Relaxed structures: InSbSnS

Films of InSbSnS with (11-20) faces were cut to different thicknesses. Each has the bulk's composition, and bare surfaces. Indices refer to the conventional cell of the ordered crystal (R3m). The in-plane lattice was held at the bulk's, and all atoms relaxed.

InSbSnS (R3m), relaxed in r2SCAN+rVV10:
{"group": "R3m", "cell": {"a": 4.775, "c": 18.317}, "sites": [["In", "3a", 0, 0, 0.0007], ["S", "3a", 0, 0, 0.861], ["Sb", "3a", 0, 0, 0.3751], ["Sn", "3a", 0, 0, 0.5335]]}

The (11-20) surface of InSbSnS (R3m), 4.8 Å film, relaxed in r2SCAN:
8
Lattice="8.3126 -0.0611 0 -2.736 6.2151 0 0 0 15.3804" pbc="T T F"
Sb 5.05 4.446 5.98
Sn -0.953 2.795 6.441
S 0.911 4.621 6.772
In 2.979 3.316 7.527
In 0.191 0.239 7.854
S 6.435 1.483 8.609
Sn 1.836 5.872 8.94
Sb 2.262 1.369 9.401

The (11-20) surface of InSbSnS (R3m), 4.8 Å film, relaxed in PBEsol:
8
Lattice="8.1871 -0.0014 0 -2.6508 6.1109 0 0 0 15.3804" pbc="T T F"
Sb 4.986 4.422 5.955
Sn -0.9 2.742 6.48
S 0.916 4.579 6.727
In 2.973 3.284 7.546
In 0.205 0.229 7.834
S 6.334 1.523 8.653
Sn 1.868 5.797 8.9
Sb 2.218 1.367 9.426

The (11-20) surface of InSbSnS (R3m), 4.8 Å film, relaxed in r2SCAN+rVV10:
8
Lattice="8.2263 -0.0151 0 -2.6737 6.1425 0 0 0 15.3804" pbc="T T F"
Sb 5.008 4.432 5.96
Sn -0.914 2.758 6.451
S 0.916 4.598 6.754
In 2.978 3.293 7.54
In 0.202 0.229 7.84
S 6.365 1.52 8.626
Sn 1.862 5.821 8.93
Sb 2.232 1.368 9.42

The (11-20) surface of InSbSnS (R3m), 7.1 Å film, relaxed in r2SCAN:
12
Lattice="8.3126 -0.0611 0 -2.736 6.2151 0 0 0 17.7608" pbc="T T F"
Sb 5.258 4.843 6.234
Sn -1.076 2.72 6.477
S 0.803 4.489 6.719
In 3.06 3.369 7.053
Sb 2.368 1.313 8.88
S 6.707 1.827 8.88
Sn 1.718 5.628 8.88
In 5.388 5.862 8.88
In 3.06 3.369 10.708
S 0.803 4.489 11.042
Sn -1.076 2.72 11.284
Sb 5.258 4.843 11.527

The (11-20) surface of InSbSnS (R3m), 7.1 Å film, relaxed in PBEsol:
12
Lattice="8.1871 -0.0014 0 -2.6508 6.1109 0 0 0 17.7608" pbc="T T F"
Sb 5.237 4.827 6.217
Sn -0.99 2.635 6.509
S 0.808 4.474 6.721
In 3.058 3.349 7.064
Sb 2.282 1.333 8.88
S 6.531 1.822 8.88
Sn 1.756 5.597 8.88
In 5.317 5.756 8.88
In 3.058 3.349 10.696
S 0.808 4.474 11.04
Sn -0.99 2.635 11.252
Sb 5.237 4.827 11.543

The (11-20) surface of InSbSnS (R3m), 7.1 Å film, relaxed in r2SCAN+rVV10:
12
Lattice="8.2263 -0.0151 0 -2.6737 6.1425 0 0 0 17.7608" pbc="T T F"
Sb 5.231 4.836 6.224
Sn -1.028 2.672 6.482
S 0.812 4.476 6.718
In 3.058 3.343 7.05
Sb 2.326 1.32 8.88
S 6.619 1.853 8.88
Sn 1.745 5.593 8.88
In 5.353 5.806 8.88
In 3.058 3.343 10.711
S 0.812 4.476 11.043
Sn -1.028 2.672 11.279
Sb 5.231 4.836 11.537

The (11-20) surface of InSbSnS (R3m), 9.5 Å film, relaxed in r2SCAN:
16
Lattice="8.3126 -0.0611 0 -2.736 6.2151 0 0 0 20.1411" pbc="T T F"
Sb 5.179 4.763 6.124
Sn -1.123 2.687 6.412
S 0.642 4.477 6.812
In 2.942 3.516 7.212
In 5.651 5.958 8.631
S 6.657 1.673 8.87
Sb 2.457 1.43 9.048
Sn 1.881 5.789 8.962
Sb 5.246 4.507 11.093
Sn -0.908 2.713 11.18
S 1.132 4.811 11.271
In 2.863 2.881 11.51
In 0.153 0.439 12.929
S 6.167 1.339 13.329
Sn 1.666 5.764 13.729
Sb 2.391 1.686 14.017

The (11-20) surface of InSbSnS (R3m), 9.5 Å film, relaxed in PBEsol:
16
Lattice="8.1871 -0.0014 0 -2.6508 6.1109 0 0 0 20.1411" pbc="T T F"
Sb 5.14 4.751 6.095
Sn -1.036 2.628 6.441
S 0.667 4.474 6.836
In 2.952 3.469 7.219
In 5.591 5.895 8.615
S 6.504 1.7 8.851
Sn 1.919 5.705 8.991
Sb 2.398 1.43 9.068
Sn -0.849 2.65 11.15
Sb 5.167 4.485 11.074
S 1.085 4.756 11.29
In 2.823 2.841 11.526
In 0.184 0.415 12.922
S 6.086 1.418 13.305
Sn 1.732 5.682 13.7
Sb 2.371 1.696 14.046

The (11-20) surface of InSbSnS (R3m), 9.5 Å film, relaxed in r2SCAN+rVV10:
16
Lattice="8.2263 -0.0151 0 -2.6737 6.1425 0 0 0 20.1411" pbc="T T F"
Sb 5.141 4.752 6.1
Sn -1.073 2.648 6.407
S 0.65 4.468 6.834
In 2.942 3.491 7.225
In 5.633 5.917 8.609
S 6.572 1.698 8.851
Sn 1.909 5.737 8.989
Sb 2.428 1.435 9.069
Sb 5.204 4.499 11.073
Sn -0.867 2.673 11.153
S 1.122 4.777 11.29
In 2.857 2.853 11.532
In 0.166 0.427 12.916
S 6.1 1.389 13.307
Sn 1.703 5.712 13.735
Sb 2.364 1.688 14.041
